Relaxed structures: Mg2PBr

In Mg2PBr, every P atom was replaced by As, Sb or Bi. Each began in the structure of Mg2PBr, and the atoms and the lattice relaxed within its symmetry.

Mg2AsBr (R-3m), held on the lattice of Mg2PBr, relaxed in PBE (VASP):
{"group": "R-3m", "cell": {"a": 3.936, "c": 19.554}, "sites": [["As", "3a", 0, 0, 0], ["Br", "3b", 0, 0, 0.5], ["Mg", "6c", 0, 0, 0.269]]}
